Relaxed structures: SrPtIn

Films of SrPtIn with (10-10) faces were cut to different thicknesses. Each has the bulk's composition, and bare surfaces. Indices refer to the conventional cell of the ordered crystal (P-62m). The in-plane lattice was held at the bulk's, and all atoms relaxed.

SrPtIn (P-62m), relaxed in PBEsol:
{"group": "P-62m", "cell": {"a": 7.527, "c": 4.349}, "sites": [["In", "3g", 0, 0.2464, 0.5], ["Pt", "1a", 0, 0, 0], ["Pt", "2d", "1/3", "2/3", 0.5], ["Sr", "3f", 0, 0.587, 0]]}

The (10-10) surface of SrPtIn (P-62m), 6.6 Å film, relaxed in r2SCAN:
9
Lattice="7.6127 0 0 0 4.3804 0 0 0 18.4156" pbc="T T F"
Sr 2.074 0 6.53
Pt 0.049 2.19 7.288
In 4.845 2.19 7.537
Pt 3.761 0 9.208
Sr 6.932 0 9.208
In 2.015 2.19 9.208
In 4.845 2.19 10.878
Pt 0.049 2.19 11.128
Sr 2.074 0 11.885

The (10-10) surface of SrPtIn (P-62m), 6.6 Å film, relaxed in PBEsol:
9
Lattice="7.5269 0 0 0 4.3483 0 0 0 18.4156" pbc="T T F"
Sr 2.039 0 6.558
Pt 0.043 2.174 7.301
In 4.799 2.174 7.548
Pt 3.728 0 9.208
Sr 6.86 0 9.208
In 1.993 2.174 9.208
In 4.799 2.174 10.867
Pt 0.043 2.174 11.114
Sr 2.039 0 11.858

The (10-10) surface of SrPtIn (P-62m), 13.1 Å film, relaxed in r2SCAN:
18
Lattice="7.6127 0 0 0 4.3804 0 0 0 24.9839" pbc="T T F"
Sr 2.027 0 6.501
Pt 0.028 2.19 7.289
In 4.826 2.19 7.523
Pt 3.792 0 9.133
Sr 6.951 0 9.222
In 1.976 2.19 9.201
In 4.775 2.19 10.801
Pt 0.01 2.19 11.428
Sr 2.26 0 11.88
Sr 6.066 0 13.104
Pt 3.816 2.19 13.556
In 0.969 2.19 14.183
Sr 3.145 0 15.762
In 5.782 2.19 15.783
Pt 7.598 0 15.851
In 1.019 2.19 17.461
Pt 3.834 2.19 17.695
Sr 5.833 0 18.483

The (10-10) surface of SrPtIn (P-62m), 13.1 Å film, relaxed in PBEsol:
18
Lattice="7.5269 0 0 0 4.3483 0 0 0 24.9839" pbc="T T F"
Sr 1.989 0 6.566
Pt 0.021 2.174 7.339
In 4.779 2.174 7.575
Pt 3.752 0 9.158
In 1.949 2.174 9.247
Sr 6.874 0 9.26
In 4.726 2.174 10.829
Pt 0.015 2.174 11.436
Sr 2.24 0 11.886
Sr 6.004 0 13.098
Pt 3.778 2.174 13.548
In 0.962 2.174 14.155
Sr 3.111 0 15.724
In 5.712 2.174 15.737
Pt 7.516 0 15.826
In 1.015 2.174 17.409
Pt 3.785 2.174 17.645
Sr 5.752 0 18.418

The (10-10) surface of SrPtIn (P-62m), 19.7 Å film, relaxed in r2SCAN:
27
Lattice="7.6127 0 0 0 4.3804 0 0 0 31.5522" pbc="T T F"
Sr 2.026 0 6.491
Pt 0.03 2.19 7.268
In 4.829 2.19 7.517
Pt 3.782 0 9.116
Sr 6.939 0 9.197
In 1.97 2.19 9.194
In 4.752 2.19 10.785
Pt 7.611 2.19 11.368
Sr 2.248 0 11.883
Sr 6.054 0 13.062
Pt 3.82 2.19 13.555
In 0.957 2.19 14.156
Pt 0.011 0 15.776
Sr 3.168 0 15.776
In 5.75 2.19 15.776
In 0.957 2.19 17.396
Pt 3.82 2.19 17.997
Sr 6.054 0 18.49
Sr 2.248 0 19.669
Pt 7.611 2.19 20.184
In 4.752 2.19 20.767
Pt 3.782 0 22.436
Sr 6.939 0 22.355
In 1.97 2.19 22.358
In 4.829 2.19 24.036
Pt 0.03 2.19 24.284
Sr 2.026 0 25.061

The (10-10) surface of SrPtIn (P-62m), 19.7 Å film, relaxed in PBEsol:
27
Lattice="7.5269 0 0 0 4.3483 0 0 0 31.5522" pbc="T T F"
Sr 1.986 0 6.595
Pt 0.022 2.174 7.359
In 4.782 2.174 7.608
Pt 3.743 0 9.176
Sr 6.864 0 9.278
In 1.945 2.174 9.277
In 4.702 2.174 10.851
Pt 0 2.174 11.42
Sr 2.227 0 11.925
Sr 5.986 0 13.095
Pt 3.778 2.174 13.58
In 0.952 2.174 14.165
Pt 0.013 0 15.776
Sr 3.131 0 15.776
In 5.677 2.174 15.776
In 0.952 2.174 17.388
Pt 3.778 2.174 17.972
Sr 5.986 0 18.458
Sr 2.227 0 19.627
Pt 0 2.174 20.132
In 4.702 2.174 20.701
Sr 6.864 0 22.274
In 1.945 2.174 22.275
Pt 3.743 0 22.376
In 4.782 2.174 23.944
Pt 0.022 2.174 24.193
Sr 1.986 0 24.958
